Relaxed structures: TiMo2Mn

One point defect at a time was put into TiMo2Mn: Mn-on-Ti antisite; Ti-on-Mn antisite. The perfect cell has 32 atoms. Its lattice was held, and the atoms relaxed.

TiMo2Mn (F-43m), relaxed in mBEEF (VASP):
{"group": "F-43m", "cell": {"a": 6.103}, "sites": [["Mn", "4c", 0.25, 0.25, 0.25], ["Mo", "4b", 0, 0, 0.5], ["Mo", "4d", 0.25, 0.25, 0.75], ["Ti", "4a", 0, 0, 0]]}

TiMo2Mn (F-43m), relaxed in r2SCAN+rVV10 (our DFT code):
{"group": "F-43m", "cell": {"a": 6.102}, "sites": [["Mn", "4c", 0.25, 0.25, 0.25], ["Mo", "4b", 0, 0, 0.5], ["Mo", "4d", 0.25, 0.25, 0.75], ["Ti", "4a", 0, 0, 0]]}

A neutral Ti-on-Mn antisite in TiMo2Mn (F-43m), 32-atom cell, relaxed in r2SCAN (our DFT code):
{"group": "F-43m", "cell": {"a": 12.234}, "sites": [["Mn", "4b", 0, 0, 0.5], ["Mn", "24g", 0.0004, 0.25, 0.75], ["Mo", "4c", 0.25, 0.25, 0.25], ["Mo", "4d", 0.25, 0.25, 0.75], ["Mo", "16e", 0.1246, 0.1246, 0.3754], ["Mo", "16e", 0.1272, 0.1272, 0.8728], ["Mo", "24f", 0, 0, 0.2488], ["Ti", "4a", 0, 0, 0], ["Ti", "16e", 0.1238, 0.1238, 0.6238], ["Ti", "16e", 0.1285, 0.1285, 0.1285]]}

A neutral Ti-on-Mn antisite in TiMo2Mn (F-43m), 32-atom cell, relaxed in PBEsol (our DFT code):
{"group": "F-43m", "cell": {"a": 12.149}, "sites": [["Mn", "4b", 0, 0, 0.5], ["Mn", "24g", 0.0002, 0.25, 0.75], ["Mo", "4c", 0.25, 0.25, 0.25], ["Mo", "4d", 0.25, 0.25, 0.75], ["Mo", "16e", 0.1246, 0.1246, 0.3754], ["Mo", "16e", 0.1269, 0.1269, 0.8731], ["Mo", "24f", 0, 0, 0.2493], ["Ti", "4a", 0, 0, 0], ["Ti", "16e", 0.1239, 0.1239, 0.6239], ["Ti", "16e", 0.1281, 0.1281, 0.1281]]}

A neutral Ti-on-Mn antisite in TiMo2Mn (F-43m), 32-atom cell, relaxed in mBEEF (VASP):
{"group": "F-43m", "cell": {"a": 12.205}, "sites": [["Mn", "4b", 0, 0, 0.5], ["Mn", "24g", 0.0001, 0.25, 0.75], ["Mo", "4c", 0.25, 0.25, 0.25], ["Mo", "4d", 0.25, 0.25, 0.75], ["Mo", "16e", 0.1245, 0.1245, 0.3755], ["Mo", "16e", 0.1273, 0.1273, 0.8727], ["Mo", "24f", 0, 0, 0.2487], ["Ti", "4a", 0, 0, 0], ["Ti", "16e", 0.1237, 0.1237, 0.6237], ["Ti", "16e", 0.1288, 0.1288, 0.1288]]}

A neutral Ti-on-Mn antisite in TiMo2Mn (F-43m), 32-atom cell, relaxed in r2SCAN+rVV10 (our DFT code):
{"group": "F-43m", "cell": {"a": 12.204}, "sites": [["Mn", "4b", 0, 0, 0.5], ["Mn", "24g", 0.0004, 0.25, 0.75], ["Mo", "4c", 0.25, 0.25, 0.25], ["Mo", "4d", 0.25, 0.25, 0.75], ["Mo", "16e", 0.1246, 0.1246, 0.3754], ["Mo", "16e", 0.1272, 0.1272, 0.8728], ["Mo", "24f", 0, 0, 0.2489], ["Ti", "4a", 0, 0, 0], ["Ti", "16e", 0.1238, 0.1238, 0.6238], ["Ti", "16e", 0.1285, 0.1285, 0.1285]]}
